B2Al4Sb3As3 (P3m1)

This crystal was modelled from Ga2Al4P3As3 (P3m1; itself made from AlAs by substitution) by replacing P by Sb, then replacing Ga by B.

VASP relaxed the cell in r2SCAN, with PBE PAW potentials (B, Al, As, Sb), a 520 eV cutoff, Gaussian smearing of 0.02 eV. That geometry also served for the hybrid HSE06 (VASP). A copy was also relaxed with PBEsol (Quantum ESPRESSO).

Computing times, on virtual CPUs of a shared Intel Xeon server
Method | k-points | One run
r2SCAN (VASP) | 7×7×1 | not given
r2SCAN (GPAW) | 7×7×1 | 9.8 min on 4 CPUs
PBEsol (Quantum ESPRESSO) | 7×7×1 | not given
HSE06 (VASP) | 4×4×1 | not given
HSEsol (VASP) | 4×4×1 | not given
One run is the wall time to compute the 12-atom cell from scratch, at fixed geometry with those k-points, plus any analysis of its bands, orbitals and charges, which differs between methods.

Spin-orbit coupling is left out of the properties listed below, though the crystal holds Sb.

data_B2Al4Sb3As3
_symmetry_space_group_name_H-M 'P3m1'
_symmetry_Int_Tables_number 156
_cell_length_a 3.949
_cell_length_b 3.949
_cell_length_c 19.976
_cell_angle_alpha 90
_cell_angle_beta 90
_cell_angle_gamma 120
loop_
_atom_site_label
_atom_site_fract_x
_atom_site_fract_y
_atom_site_fract_z
Al1 0.3333 0.6667 0.9978
Al2 0.6667 0.3333 0.1637
Al3 0.6667 0.3333 0.4862
Al4 0.3333 0.6667 0.6758
Sb1 0.6667 0.3333 0.2985
Sb2 0.6667 0.3333 0.6187
Sb3 0.3333 0.6667 0.8099
B1 0.3333 0.6667 0.3364
B2 0.6667 0.3333 0.8478
As1 0.3333 0.6667 0.1208
As2 0.3333 0.6667 0.4425
As3 0.6667 0.3333 0.9539

B has 1 As at 2.12 and 3 Sb at 2.40 Å.

Property | Method and value
Band gap (eV) | r2SCAN gives 0.24, HSE06 gives 0.67, PBEsol gives 0.00
Formation energy (eV/atom) | r2SCAN gives −0.118, PBEsol gives 0.006
Volume per atom (Å³) | r2SCAN gives 22.49, PBEsol gives 22.23

The r2SCAN gap is so narrow that the bands may be crossed or inverted.

At 0 K, the machine-learned potential PET-OMat-S finds a vibration that is very soft or unstable.